Mg2Sc2Zr (I4/mmm)

The starting structure is a calculated one from the Alexandria database (agm005813892).

Our DFT code relaxed the cell in r2SCAN, with our DFT code's soft PAW datasets, plane waves to 500 eV, Gaussian smearing of 0.1 eV. That geometry also served for the hybrid HSE06 (our DFT code). A copy was also relaxed with PBEsol (our DFT code) and the machine-learned potential PET-OMAD-S.

Computing times, on virtual CPUs of a shared AMD EPYC server
Method | k-points | One run
r2SCAN (our DFT code) | 12×12×12 | 56 s on 1 CPU
r2SCAN (VASP) | 12×12×12 | not given
PBEsol (our DFT code) | 12×12×12 | 40 s on 1 CPU
OFR2 (VASP) | 12×12×12 | not given
v2-sregTM (VASP) | 12×12×12 | not given
r2SCAN (our DFT code, second run) | 12×12×12 | 41 s on 1 CPU
HSE06 (our DFT code) | 11×11×11 | 52 s on 16 CPUs
PET-OMAD-S | n/a | under 1 s on 1 CPU
One run is the wall time to compute the 5-atom cell from scratch, at fixed geometry with those k-points, plus any analysis of its bands, orbitals and charges, which differs between methods.

HSE06 tends to make a metal's bands too wide and its moments too large, so a GGA is often nearer to measurement. The density of states is a broadened average over interpolated bands, and can be 20% or more from the value at the Fermi level itself.

Tetragonal, I4/mmm (No. 139), with a = 3.266 Å, c = 22.037 Å
Mg 4e (0, 0, 0.2032)
Sc 4e (0, 0, 0.4005)
Zr 2a (0, 0, 0)

Property | r2SCAN | HSE06 | PBEsol | PET-OMAD-S
Formation energy (eV/atom) | −0.060 | n/a | −0.055 | −0.045
Volume per atom (Å³) | 23.51 | n/a | 22.76 | 22.78
Bulk modulus (GPa) | n/a | n/a | 55 | 47
Density of states at E_F (states/eV per atom) | 0.81 | 0.60 | 0.96 | n/a
Shear modulus (GPa) | n/a | n/a | 34 | 25
Debye temperature from elasticity (K) | n/a | n/a | 372 | 320
Highest phonon at Γ (cm⁻¹) | n/a | n/a | 248 | 227

It has no band gap in r2SCAN, and the states at the Fermi level are mainly Sc d and Zr d. It has none in HSE06 either.

At 0 K, PBEsol finds no imaginary vibration at the zone centre.